Relaxed structures: PtCu3

The amount of Ga in PtCu3 was varied, by putting it in place of one Pt atom in cells of 24 and 16 atoms. In each cell the atoms and the lattice relaxed.

PtCu3 (P63/mmc), relaxed in HSE06:
{"group": "P6_3/mmc", "cell": {"a": 5.263, "c": 4.275}, "sites": [["Cu", "6h", 0.1649, 0.3298, 0.75], ["Pt", "2c", "1/3", "2/3", 0.25]]}

Ga substituting for Pt in PtCu3 (P63/mmc), 16.7% Ga, relaxed in r2SCAN:
{"group": "R32", "cell": {"a": 9.011, "c": 12.734}, "sites": [["Cu", "9d", 0, 0.8308, 0], ["Cu", "9e", 0, 0.5029, 0.5], ["Cu", "18f", 0.0003, 0.8315, 0.6657], ["Cu", "18f", 0.0032, 0.5047, 0.1665], ["Ga", "3b", 0, 0, 0.5], ["Pt", "6c", 0, 0, 0.167], ["Pt", "9d", 0, 0.3339, 0]]}

Ga substituting for Pt in PtCu3 (P63/mmc), 16.7% Ga, relaxed in PBEsol:
{"group": "R32", "cell": {"a": 8.971, "c": 12.678}, "sites": [["Cu", "9d", 0, 0.5026, 0], ["Cu", "9e", 0, 0.831, 0.5], ["Cu", "18f", 0.0003, 0.8315, 0.1658], ["Cu", "18f", 0.0029, 0.5044, 0.6665], ["Ga", "3a", 0, 0, 0], ["Pt", "6c", 0, 0, 0.3329], ["Pt", "9e", 0, 0.334, 0.5]]}

Ga substituting for Pt in PtCu3 (P63/mmc), 16.7% Ga, relaxed in HSE06:
{"group": "R32", "cell": {"a": 9.09, "c": 12.853}, "sites": [["Cu", "9d", 0, 0.5014, 0], ["Cu", "9e", 0, 0.8322, 0.5], ["Cu", "18f", 0.0004, 0.8323, 0.1664], ["Cu", "18f", 0.0024, 0.503, 0.6666], ["Ga", "3a", 0, 0, 0], ["Pt", "6c", 0, 0, 0.3331], ["Pt", "9e", 0, 0.3341, 0.5]]}

Ga substituting for Pt in PtCu3 (P63/mmc), 25% Ga, relaxed in r2SCAN:
{"group": "P-6m2", "cell": {"a": 5.194, "c": 8.514}, "sites": [["Cu", "3j", 0.5028, 0.0056, 0], ["Cu", "3k", 0.5033, 0.0067, 0.5], ["Cu", "6n", 0.3366, 0.1683, 0.2478], ["Ga", "1a", 0, 0, 0], ["Pt", "1b", 0, 0, 0.5], ["Pt", "2h", "1/3", "2/3", 0.2506]]}

Ga substituting for Pt in PtCu3 (P63/mmc), 25% Ga, relaxed in PBEsol:
{"group": "P-6m2", "cell": {"a": 5.172, "c": 8.472}, "sites": [["Cu", "3j", 0.5026, 0.0052, 0], ["Cu", "3k", 0.5031, 0.0061, 0.5], ["Cu", "6n", 0.3367, 0.1684, 0.248], ["Ga", "1a", 0, 0, 0], ["Pt", "1b", 0, 0, 0.5], ["Pt", "2h", "1/3", "2/3", 0.2505]]}

Ga substituting for Pt in PtCu3 (P63/mmc), 25% Ga, relaxed in HSE06:
{"group": "P-6m2", "cell": {"a": 5.237, "c": 8.614}, "sites": [["Cu", "3j", 0.5012, 0.0025, 0], ["Cu", "3k", 0.502, 0.004, 0.5], ["Cu", "6n", 0.335, 0.1675, 0.2487], ["Ga", "1a", 0, 0, 0], ["Pt", "1b", 0, 0, 0.5], ["Pt", "2h", "1/3", "2/3", 0.251]]}
